Relaxed structures: RuCo7Ni4

The amount of Ag in RuCo7Ni4 was varied, by putting it in place of one Ni atom (site 4 of 4) in cells of 36 and 12 atoms. In each cell the atoms and the lattice relaxed.

Ag substituting for Ni (site 4 of 4) in RuCo7Ni4 (P3m1), 8.33% Ag, spin-polarized, relaxed in PBEsol (VASP):
{"group": "P31m", "cell": {"a": 4.333, "c": 24.044}, "sites": [["Ag", "1a", 0, 0, 0.2069], ["Co", "1a", 0, 0, 0.0405], ["Co", "1a", 0, 0, 0.3738], ["Co", "1a", 0, 0, 0.7118], ["Co", "1a", 0, 0, 0.8753], ["Co", "2b", "1/3", "2/3", 0.0397], ["Co", "2b", "1/3", "2/3", 0.3747], ["Co", "2b", "1/3", "2/3", 0.7118], ["Co", "2b", "1/3", "2/3", 0.8753], ["Co", "3c", 0, 0.3329, 0.456], ["Co", "3c", 0, 0.3415, 0.1195], ["Co", "3c", 0, 0.3417, 0.2943], ["Ni", "2b", "1/3", "2/3", 0.2069], ["Ni", "3c", 0, 0.3328, 0.9574], ["Ni", "3c", 0, 0.3334, 0.7935], ["Ni", "3c", 0, 0.3334, 0.6296], ["Ru", "1a", 0, 0, 0.5413], ["Ru", "2b", "1/3", "2/3", 0.5413]]}

Ag substituting for Ni (site 4 of 4) in RuCo7Ni4 (P3m1), 25% Ag, spin-polarized, relaxed in PBEsol (VASP):
12
Lattice="2.5333 0 0 -1.2666 2.1939 0 0 0 24.3077" pbc="T T T"
Ni 1.267 0.731 1.151
Co 0 0 3.108
Ni 1.267 0.731 5.059
Co 0 0 7.007
Ni 1.267 0.731 8.969
Ru 0 0 11.072
Co 1.267 0.731 13.101
Co 0 0 15.059
Co 1.267 0.731 16.951
Ag 0 0 19.277
Co 1.267 0.731 21.605
Co 0 0 23.487
